Relaxed structures: InGa4P5

Films of InGa4P5 with (11-20) faces were cut to different thicknesses. Each has the bulk's composition, and bare surfaces. Indices refer to the conventional cell of the ordered crystal (R3m). On the cubic axes of the simpler crystal in which Ga and In aren't told apart, (11-20) is of the type {110}. The in-plane lattice was held at the bulk's, and all atoms relaxed.

InGa4P5 (R3m), relaxed in PBEsol (Quantum ESPRESSO):
{"group": "R3m", "cell": {"a": 3.903, "c": 47.97}, "sites": [["Ga", "3a", 0, 0, 0.2025], ["Ga", "3a", 0, 0, 0.3974], ["Ga", "3a", 0, 0, 0.6009], ["Ga", "3a", 0, 0, 0.9992], ["In", "3a", 0, 0, 0.8005], ["P", "3a", 0, 0, 0.0483], ["P", "3a", 0, 0, 0.2517], ["P", "3a", 0, 0, 0.4463], ["P", "3a", 0, 0, 0.65], ["P", "3a", 0, 0, 0.8533]]}

The (11-20) surface of InGa4P5 (R3m), 3.9 Å film, relaxed in PBEsol (Quantum ESPRESSO):
20
Lattice="16.1467 -0.0001 0 -0.9433 6.6938 0 0 0 14.9517" pbc="T T F"
P 10.741 0.267 6.101
P 3.903 1.468 6.346
P 13.455 2.942 6.344
P 6.701 4.074 6.314
P 0.135 5.554 6.35
Ga 12.736 0.87 7.129
Ga 5.964 2.064 7.232
Ga 15.52 3.539 7.217
In 8.937 4.862 7.167
Ga 2.198 6.152 7.226
Ga 15.992 0.192 7.735
Ga 2.669 2.805 7.726
Ga 5.492 5.411 7.719
In 9.408 1.515 7.785
Ga 12.264 4.217 7.823
P 7.173 0.728 8.638
P 0.607 2.208 8.602
P 3.432 4.815 8.606
P 12.983 6.289 8.608
P 10.269 3.614 8.851

The (11-20) surface of InGa4P5 (R3m), 5.9 Å film, relaxed in PBEsol (Quantum ESPRESSO):
30
Lattice="16.1467 -0.0001 0 -0.9433 6.6938 0 0 0 16.9035" pbc="T T F"
P 10.604 0.443 6.115
P 3.74 1.639 6.334
P 13.363 3.041 6.327
P 6.476 4.295 6.312
P -0.014 5.701 6.332
In 8.908 4.824 6.696
Ga 12.768 0.847 6.847
Ga 5.945 2.107 6.891
Ga 15.561 3.516 6.889
Ga 2.191 6.157 6.895
P 7.162 0.803 8.452
In 9.716 1.155 8.452
P 0.611 2.207 8.452
Ga 2.972 2.498 8.452
P 10.259 3.609 8.452
Ga 12.612 3.881 8.452
P 3.397 4.852 8.452
Ga 5.765 5.136 8.452
P 12.991 6.247 8.452
Ga -0.789 6.552 8.452
Ga 5.945 2.107 10.013
Ga 15.561 3.516 10.014
Ga 2.191 6.157 10.009
Ga 12.768 0.847 10.056
In 8.908 4.824 10.208
P 3.74 1.639 10.569
P 13.363 3.041 10.576
P 6.476 4.295 10.591
P -0.014 5.701 10.571
P 10.604 0.443 10.788

The (11-20) surface of InGa4P5 (R3m), 7.8 Å film, relaxed in PBEsol (Quantum ESPRESSO):
40
Lattice="16.1467 -0.0001 0 -0.9433 6.6938 0 0 0 18.8552" pbc="T T F"
P 10.634 0.429 6.008
P 3.716 1.642 6.347
P 13.359 3.048 6.341
P 6.465 4.296 6.31
P 0.003 5.692 6.348
In 8.873 4.884 6.773
Ga 12.73 0.877 6.92
Ga 5.885 2.149 6.999
Ga 15.522 3.551 7.011
Ga 2.169 6.192 7.02
In 9.625 1.237 8.213
Ga 2.901 2.566 8.369
Ga 12.531 3.954 8.364
Ga 5.723 5.209 8.361
Ga -0.849 6.615 8.355
P 7.115 0.854 8.49
P 0.559 2.248 8.52
P 10.2 3.655 8.49
P 3.376 4.892 8.519
P 12.953 6.295 8.49
P 3.848 1.545 10.337
P 0.088 5.595 10.335
P 10.671 0.308 10.365
P 13.424 2.948 10.365
P 6.643 4.201 10.366
Ga 13.003 0.607 10.491
Ga 6.195 1.862 10.494
Ga -0.378 3.269 10.5
Ga 2.429 5.913 10.486
In 9.153 4.584 10.642
Ga 15.994 0.204 11.844
Ga 2.641 2.845 11.835
Ga 12.258 4.224 11.935
Ga 5.414 5.496 11.856
In 9.345 1.537 12.082
P 6.936 0.949 12.545
P 0.474 2.345 12.507
P 3.244 4.989 12.508
P 12.887 6.395 12.514
P 10.162 3.775 12.848
